Relaxed structures: La6Ga2NO

One point defect at a time was put into La6Ga2NO: Ga vacancy; La vacancy; La interstitial. The perfect cell has 30 atoms. Its lattice was held, and the atoms relaxed.

La6Ga2NO (Fm-3m), relaxed in r2SCAN:
{"group": "Fm-3m", "cell": {"a": 10.074}, "sites": [["Ga", "8c", 0.25, 0.25, 0.25], ["La", "24e", 0, 0, 0.2519], ["N", "4b", 0, 0, 0.5], ["O", "4a", 0, 0, 0]]}

A neutral Ga vacancy in La6Ga2NO (Fm-3m), 30-atom cell, relaxed in r2SCAN:
{"group": "I-4m2", "cell": {"a": 7.123, "c": 30.222}, "sites": [["Ga", "2c", 0, 0.5, 0.25], ["Ga", "4f", 0, 0.5, 0.0852], ["Ga", "4f", 0, 0.5, 0.5836], ["La", "4e", 0, 0, 0.0838], ["La", "4e", 0, 0, 0.2491], ["La", "4e", 0, 0, 0.4174], ["La", "8g", 0.2481, 0.2481, 0.5], ["La", "16j", 0.2425, 0.2536, 0.1652], ["N", "2b", 0, 0, 0.5], ["N", "4e", 0, 0, 0.1672], ["O", "2a", 0, 0, 0], ["O", "4e", 0, 0, 0.3329]]}

A neutral Ga vacancy in La6Ga2NO (Fm-3m), 30-atom cell, relaxed in PBEsol:
{"group": "I-4m2", "cell": {"a": 7.024, "c": 29.8}, "sites": [["Ga", "2c", 0, 0.5, 0.25], ["Ga", "4f", 0, 0.5, 0.0852], ["Ga", "4f", 0, 0.5, 0.5833], ["La", "4e", 0, 0, 0.0837], ["La", "4e", 0, 0, 0.2493], ["La", "4e", 0, 0, 0.4173], ["La", "8g", 0.2484, 0.2484, 0.5], ["La", "16j", 0.2434, 0.2532, 0.1653], ["N", "2b", 0, 0, 0.5], ["N", "4e", 0, 0, 0.167], ["O", "2a", 0, 0, 0], ["O", "4e", 0, 0, 0.333]]}

A neutral La vacancy in La6Ga2NO (Fm-3m), 30-atom cell, relaxed in r2SCAN:
29
Lattice="5.037 0 5.037 5.037 0 -5.037 0 15.1111 -5.037" pbc="T T T"
La 5.044 10.025 -7.5
N 5.28 5.042 -5.114
O 5.017 0.094 -4.97
O 5.017 9.99 -4.97
La 2.483 10.244 -5.008
La 5 12.623 -4.958
La 7.52 14.951 -5.008
La 4.683 2.712 -4.947
La 4.683 7.372 -4.947
La 7.55 9.965 -4.925
La 5.675 5.042 -2.603
Ga 2.481 2.283 -2.484
Ga 7.559 2.406 -2.489
Ga 7.559 7.679 -2.489
Ga 2.481 7.801 -2.484
Ga 2.49 12.598 -2.476
Ga 7.527 12.597 -2.476
La 4.994 0.068 -2.434
La 4.994 10.016 -2.434
La 2.514 5.042 -0.836
O 4.816 5.042 -0.096
La 2.513 0.119 0.112
N 5.015 0.056 0.066
La 5.302 2.611 0.078
La 5.302 7.473 0.078
N 5.015 10.029 0.066
La 5 12.572 0.079
La 4.51 5.042 2.456
La 5.044 0.059 2.574

A neutral La vacancy in La6Ga2NO (Fm-3m), 30-atom cell, relaxed in PBEsol:
29
Lattice="4.9667 0 4.9667 4.9667 0 -4.9667 0 14.9002 -4.9667" pbc="T T T"
La 4.96 9.899 -7.398
N 5.216 4.972 -5.015
O 4.941 0.098 -4.904
La 4.623 2.659 -4.873
La 4.623 7.284 -4.873
O 4.941 9.845 -4.904
La 7.437 9.859 -4.872
La 2.447 10.092 -4.94
La 4.932 12.438 -4.894
La 7.414 14.752 -4.94
Ga 7.459 2.358 -2.476
La 5.61 4.972 -2.549
Ga 7.459 7.586 -2.476
La 4.93 0.052 -2.408
Ga 2.436 2.244 -2.432
Ga 2.436 7.7 -2.432
La 4.93 9.892 -2.408
Ga 2.456 12.419 -2.443
Ga 7.422 12.425 -2.443
La 2.491 4.972 -0.807
O 4.772 4.972 -0.077
N 4.944 0.044 0.061
La 2.471 0.084 0.094
La 5.199 2.556 0.074
La 5.199 7.388 0.074
N 4.944 9.9 0.061
La 4.932 12.406 0.073
La 4.487 4.972 2.431
La 4.96 0.044 2.535

A neutral La interstitial in La6Ga2NO (Fm-3m), 30-atom cell, relaxed in r2SCAN:
31
Lattice="5.037 0 5.037 5.037 0 -5.037 0 15.1111 -5.037" pbc="T T T"
La 4.524 14.998 -7.579
La 5.039 10.048 -7.518
La 7.537 14.848 -5.772
N 4.98 5.122 -5.14
La 4.569 2.536 -5.038
La 2.476 9.868 -4.994
O 5.015 10.089 -4.982
La 7.553 10.281 -4.987
La 4.769 12.61 -4.989
N 5.143 15.011 -4.97
La 5.224 7.558 -4.95
La 6.001 2.5 -2.589
La 4.54 5.159 -2.566
Ga 7.528 7.745 -2.619
Ga 2.495 12.396 -2.624
La 5.647 15.034 -2.562
Ga 2.547 7.744 -2.447
La 5.029 10.1 -2.445
Ga 7.58 12.407 -2.444
Ga 2.716 2.521 -2.185
La 7.585 5.292 -0.725
O 4.967 15.036 -0.113
O 5.148 5.131 0.078
La 4.769 7.574 0.058
N 5.014 10.062 0.054
La 5.236 12.556 0.09
La 5.546 2.5 0.238
La 2.552 0.287 0.373
La 2.512 4.758 0.378
Ga 3.73 2.532 2.359
La 5.66 5.102 2.538

A neutral La interstitial in La6Ga2NO (Fm-3m), 30-atom cell, relaxed in PBEsol:
31
Lattice="4.9667 0 4.9667 4.9667 0 -4.9667 0 14.9002 -4.9667" pbc="T T T"
La 4.965 9.912 -7.431
La 4.485 14.766 -7.445
La 7.436 14.657 -5.634
N 4.908 5.024 -5.031
La 2.443 9.789 -4.952
La 4.455 2.498 -4.908
La 5.107 7.458 -4.897
O 4.94 9.942 -4.932
La 7.442 10.076 -4.948
La 4.762 12.42 -4.93
N 5.046 14.83 -4.908
La 6.009 2.462 -2.582
Ga 7.425 7.627 -2.577
Ga 2.457 12.237 -2.581
La 4.501 5.108 -2.501
Ga 2.507 7.629 -2.451
La 5.538 14.834 -2.511
La 4.961 9.954 -2.435
Ga 7.467 12.242 -2.446
Ga 2.66 2.486 -2.13
La 7.48 5.203 -0.665
O 4.898 14.848 -0.081
La 4.764 7.475 0.046
N 4.941 9.924 0.034
O 5.056 5.032 0.071
La 5.108 12.379 0.066
La 5.436 2.471 0.18
La 2.515 0.224 0.364
La 2.476 4.743 0.364
Ga 3.745 2.502 2.355
La 5.549 5.031 2.514
